Relaxed structures: Ti3CN2

Films of Ti3CN2 with (010) faces were cut to different thicknesses. Each has the bulk's composition, and bare surfaces. The in-plane lattice was held at the bulk's, and all atoms relaxed.

Ti3CN2 (Cmmm), relaxed in PBEsol (VASP):
{"group": "Cmmm", "cell": {"a": 4.23, "b": 12.708, "c": 4.236}, "sites": [["C", "4i", 0, 0.3331, 0], ["N", "2a", 0, 0, 0], ["N", "2c", 0, 0.5, 0.5], ["N", "4j", 0, 0.1658, 0.5], ["Ti", "2b", 0, 0.5, 0], ["Ti", "2d", 0, 0, 0.5], ["Ti", "4i", 0, 0.1669, 0], ["Ti", "4j", 0, 0.3337, 0.5]]}

The (010) surface of Ti3CN2 (Cmmm), 6.4 Å film, relaxed in r2SCAN (VASP):
12
Lattice="4.2701 0 0 0 4.2643 0 0 0 17.241" pbc="T T F"
C 0 0 6.421
N 2.135 2.132 6.501
Ti 2.135 0 6.601
Ti 0 2.132 6.601
Ti 0 0 8.62
N 2.135 0 8.62
N 0 2.132 8.62
Ti 2.135 2.132 8.62
Ti 2.135 0 10.64
Ti 0 2.132 10.64
N 2.135 2.132 10.74
C 0 0 10.82

The (010) surface of Ti3CN2 (Cmmm), 6.4 Å film, relaxed in PBEsol (VASP):
12
Lattice="4.2357 0 0 0 4.2302 0 0 0 17.241" pbc="T T F"
C 0 0 6.442
N 2.118 2.115 6.506
Ti 2.118 0 6.62
Ti 0 2.115 6.62
Ti 0 0 8.62
N 2.118 0 8.62
N 0 2.115 8.62
Ti 2.118 2.115 8.62
Ti 2.118 0 10.621
Ti 0 2.115 10.621
N 2.118 2.115 10.735
C 0 0 10.799

The (010) surface of Ti3CN2 (Cmmm), 12.7 Å film, relaxed in r2SCAN (VASP):
24
Lattice="4.2701 0 0 0 4.2643 0 0 0 23.5951" pbc="T T F"
C 0 0 6.391
N 2.135 2.132 6.494
Ti 2.135 0 6.581
Ti 0 2.132 6.564
Ti 0 0 8.624
N 2.135 0 8.585
N 0 2.132 8.567
Ti 2.135 2.132 8.612
C 0 0 10.734
Ti 2.135 0 10.703
Ti 0 2.132 10.742
N 2.135 2.132 10.738
Ti 0 0 12.853
N 2.135 0 12.857
C 0 2.132 12.861
Ti 2.135 2.132 12.892
N 0 0 15.028
Ti 2.135 0 14.983
Ti 0 2.132 14.971
N 2.135 2.132 15.011
Ti 0 0 17.031
Ti 2.135 2.132 17.014
N 2.135 0 17.101
C 0 2.132 17.204

The (010) surface of Ti3CN2 (Cmmm), 12.7 Å film, relaxed in PBEsol (VASP):
24
Lattice="4.2357 0 0 0 4.2302 0 0 0 23.5951" pbc="T T F"
C 0 0 6.439
N 2.118 2.115 6.519
Ti 2.118 0 6.622
Ti 0 2.115 6.608
Ti 0 0 8.645
N 2.118 0 8.61
N 0 2.115 8.596
Ti 2.118 2.115 8.637
C 0 0 10.743
Ti 2.118 0 10.712
Ti 0 2.115 10.74
N 2.118 2.115 10.747
N 2.118 0 12.848
Ti 0 0 12.855
C 0 2.115 12.852
Ti 2.118 2.115 12.883
N 0 0 14.999
Ti 2.118 0 14.958
Ti 0 2.115 14.95
N 2.118 2.115 14.985
Ti 0 0 16.987
Ti 2.118 2.115 16.973
N 2.118 0 17.076
C 0 2.115 17.157

The (010) surface of Ti3CN2 (Cmmm), 19.1 Å film, relaxed in r2SCAN (VASP):
36
Lattice="4.2701 0 0 0 4.2643 0 0 0 29.9493" pbc="T T F"
C 0 0 6.349
Ti 2.135 0 6.54
Ti 0 2.132 6.528
N 2.135 2.132 6.463
N 2.135 0 8.547
N 0 2.132 8.533
Ti 0 0 8.59
Ti 2.135 2.132 8.577
C 0 0 10.704
Ti 2.135 0 10.685
Ti 0 2.132 10.707
N 2.135 2.132 10.704
Ti 0 0 12.824
N 2.135 0 12.841
C 0 2.132 12.835
Ti 2.135 2.132 12.877
N 0 0 14.975
Ti 2.135 0 14.975
Ti 0 2.132 14.975
N 2.135 2.132 14.975
Ti 0 0 17.125
N 2.135 0 17.108
C 0 2.132 17.115
Ti 2.135 2.132 17.072
C 0 0 19.245
Ti 0 2.132 19.243
N 2.135 2.132 19.246
Ti 2.135 0 19.264
Ti 0 0 21.359
N 2.135 0 21.402
N 0 2.132 21.417
Ti 2.135 2.132 21.372
Ti 2.135 0 23.41
Ti 0 2.132 23.421
N 2.135 2.132 23.487
C 0 0 23.6

The (010) surface of Ti3CN2 (Cmmm), 19.1 Å film, relaxed in PBEsol (VASP):
36
Lattice="4.2357 0 0 0 4.2302 0 0 0 29.9493" pbc="T T F"
C 0 0 6.434
N 2.118 2.115 6.525
Ti 2.118 0 6.62
Ti 0 2.115 6.609
Ti 0 0 8.646
N 2.118 0 8.609
N 0 2.115 8.596
Ti 2.118 2.115 8.64
C 0 0 10.744
Ti 2.118 0 10.726
Ti 0 2.115 10.735
N 2.118 2.115 10.743
Ti 0 0 12.852
N 2.118 0 12.857
C 0 2.115 12.854
Ti 2.118 2.115 12.89
N 0 0 14.975
Ti 2.118 0 14.975
Ti 0 2.115 14.975
N 2.118 2.115 14.975
Ti 0 0 17.097
N 2.118 0 17.092
C 0 2.115 17.096
Ti 2.118 2.115 17.059
C 0 0 19.205
Ti 2.118 0 19.223
Ti 0 2.115 19.214
N 2.118 2.115 19.206
Ti 0 0 21.303
N 2.118 0 21.34
Ti 2.118 2.115 21.309
N 0 2.115 21.353
Ti 2.118 0 23.329
Ti 0 2.115 23.34
N 2.118 2.115 23.424
C 0 0 23.515
